Crystal record: Ag3TiRh4 (P4/mmm)

Ag3TiRh4 was derived from Mg3TiRh4 (P4/mmm) by replacing Mg by Al, then replacing Al by Ag.

Method
We optimised the atoms and lattice with plane-wave r2SCAN in our DFT code, keeping the symmetry. We then ran LDA (VASP) on the result. For comparison we relaxed it with PBEsol (our DFT code) and the machine-learned potential PET-OMAD-S.

Computing times, on virtual CPUs of a shared Intel Xeon server
Method | k-points | One run
r2SCAN (our DFT code) | 9×9×6 | 3.4 min on 1 CPU
PBEsol (our DFT code) | 9×9×6 | 1.8 min on 2 CPUs
LDA (VASP) | 9×9×6 | not given
r2SCAN (our DFT code, second run) | 9×9×6 | 1.8 min on 1 CPU
PET-OMAD-S | n/a | under 1 s on 1 CPU
One run is the wall time to compute the 8-atom cell from scratch, at fixed geometry with those k-points, plus any analysis of its bands, orbitals and charges, which differs between methods.

The cell's proportions changed by 41% as it relaxed. The density of states is a broadened average over interpolated bands, and can be 20% or more from the value at the Fermi level itself. A review of the runs doubts the formation energy from LDA (VASP), as the result may owe much to the strain of another method's geometry.

Structure
Tetragonal, P4/mmm (No. 123), with a = 3.934 Å, c = 7.833 Å
Ag 1a (0, 0, 0), 1b (0, 0, 1/2), 1c (1/2, 1/2, 0)
Ti 1d (1/2, 1/2, 1/2)
Rh 4i (0, 1/2, 0.265)

Properties
Property | Method and value
Formation energy (eV/atom) | r2SCAN gives −0.022, PBEsol gives −0.008, PET-OMAD-S gives −0.026
Volume per atom (Å³) | r2SCAN gives 15.16, PBEsol gives 14.80, PET-OMAD-S gives 14.69
Bulk modulus (GPa) | PBEsol gives 192, PET-OMAD-S gives 187
Density of states at E_F (states/eV per atom) | r2SCAN gives 1.23, PBEsol gives 1.31, LDA gives 1.34
Shear modulus (GPa) | PBEsol gives 67, PET-OMAD-S gives 76
Debye temperature from elasticity (K) | PBEsol gives 336, PET-OMAD-S gives 356
Highest phonon at Γ (cm⁻¹) | r2SCAN gives 221, PBEsol gives 226, PET-OMAD-S gives 236

It has no band gap in r2SCAN, and the states at the Fermi level are mainly Rh d.

Stability
At 0 K, r2SCAN finds no imaginary vibration at the zone centre.